Crystal record: Nb2Mo4IrGa (Pm)

Nb2Mo4IrGa was derived from Nb2Mo4IrAl (Pm; itself made from Mo3Al by substitution) by replacing Al by Ga.

We optimised the atoms and lattice with plane-wave r2SCAN in our DFT code, keeping the symmetry. We then ran the hybrid HSE06 (our DFT code) on the result. For comparison we relaxed it with PBEsol (our DFT code) and the machine-learned potential PET-OMAD-S.

Computing times, on virtual CPUs of a shared AMD EPYC server
Method | k-points | One run
r2SCAN (our DFT code) | 7×7×7 | 2.2 min on 1 CPU
PBEsol (our DFT code) | 7×7×7 | 90 s on 1 CPU
TPSS (VASP) | 7×7×7 | not given
HSE06 (our DFT code) | 6×6×6 | 2.4 min on 4 CPUs
PET-OMAD-S | n/a | under 1 s on 1 CPU
One run is the wall time to compute the 8-atom cell from scratch, at fixed geometry with those k-points, plus any analysis of its bands, orbitals and charges, which differs between methods.

HSE06 tends to make a metal's bands too wide and its moments too large, so a GGA is often nearer to measurement. The density of states is a broadened average over interpolated bands, and can be 20% or more from the value at the Fermi level itself.

The crystal is monoclinic (Pm). Its primitive cell in JSON:
{"lattice_angstrom": [[5.003, 0.0, 0.0238], [0.0, 5.0105, 0.0], [0.0238, 0.0, 5.0492]], "species": ["Ga", "Nb", "Nb", "Mo", "Mo", "Mo", "Mo", "Ir"], "fractional": [[0.5015, 0.5, 0.4982], [0.501, 0.0, 0.753], [0.2459, 0.5, 0.0126], [0.9968, 0.7492, 0.4966], [0.9968, 0.2508, 0.4966], [0.5083, 0.0, 0.2543], [0.747, 0.5, 0.9888], [0.0027, 0.0, 0.0]]}

Formation energy (eV/atom): r2SCAN gives −0.213, PBEsol gives −0.207, PET-OMAD-S gives −0.230
Volume per atom (Å³): r2SCAN gives 15.82, PBEsol gives 15.53, PET-OMAD-S gives 15.52
Bulk modulus (GPa): PBEsol gives 248, PET-OMAD-S gives 225
Density of states at E_F (states/eV per atom): r2SCAN gives 1.04, HSE06 gives 0.77, PBEsol gives 1.12
Shear modulus (GPa): PBEsol gives 94, PET-OMAD-S gives 99
Debye temperature from elasticity (K): PBEsol gives 390, PET-OMAD-S gives 398

It has no band gap in r2SCAN. It has none in HSE06 either.

At 0 K, r2SCAN finds no imaginary vibration in a supercell of 64 atoms.